Computed properties of HfZrSiGeO8 (Pm)

HfZrSiGeO8 was derived from HfZrTi2O8 (Pm; itself made from HfO2 by substitution) by replacing Ti by Si, then replacing 50% of the Si by Ge in an ordered pattern.

Method
Structure relaxed by PBE in our DFT code. Also run on that structure: the hybrid HSE06@PBE (GPAW). Relaxed separately: the machine-learned potential MACE-MPA-0.

Computing times, on virtual CPUs of a shared Intel Xeon (Granite Rapids) server
Method | k-points | One run
PBE (our DFT code) | 5×7×4 | 2 min on 1 CPU
r2SCAN+D3(BJ) (our DFT code) | 5×7×4 | 74 s on 1 CPU
HSE06@PBE (GPAW) | 3×4×2 | not given
MACE-MPA-0 | n/a | under 1 s on 1 CPU
One run is the wall time to compute the 12-atom cell from scratch, at fixed geometry with those k-points, plus any analysis of its bands, orbitals and charges, which differs between methods.

Structure
The crystal is monoclinic (Pm). Its primitive cell in extended XYZ format, in Å:
12
Lattice="5.4588 0 -0.9896 0 -3.6979 0 -2.6842 0 -6.4042" pbc="T T T"
O 0.116 -1.849 -4.295
O -0.497 0 -1.861
O 2.111 0 -3.665
O 4.78 -1.849 -1.035
O 1.797 -1.849 -1.707
O -1.501 0 -5.868
O 1.062 0 -6.542
O 3.159 -1.849 -4.629
Ge 1.729 -1.849 -3.451
Si 5.116 0 -1.2
Zr -1.388 0 -3.607
Hf 0.165 -1.849 -6.502

Hf has 7 O at 1.92 to 2.57 Å; Zr has 7 O at 1.96 to 2.48 Å; Si has 5 O at 1.66 to 1.89 Å.

Properties
Property | Method and value
Band gap (eV) | PBE gives 3.79, HSE06@PBE gives 5.59
Formation energy (eV/atom) | PBE gives −2.661, MACE-MPA-0 gives −2.853
Volume per atom (Å³) | PBE gives 11.59, MACE-MPA-0 gives 11.37
Bulk modulus (GPa) | MACE-MPA-0 gives 121
Harmonic-mean electron mass (m_e) | PBE gives 0.862

In PBE the gap is indirect; the valence edge is mainly O p.

Stability
At 0 K, MACE-MPA-0 finds no imaginary vibration in a supercell of 24 atoms. Its PBE energy of mixing from HfZrSi2O8 and HfZrGe2O8 in the Pm structure is +12 meV/atom.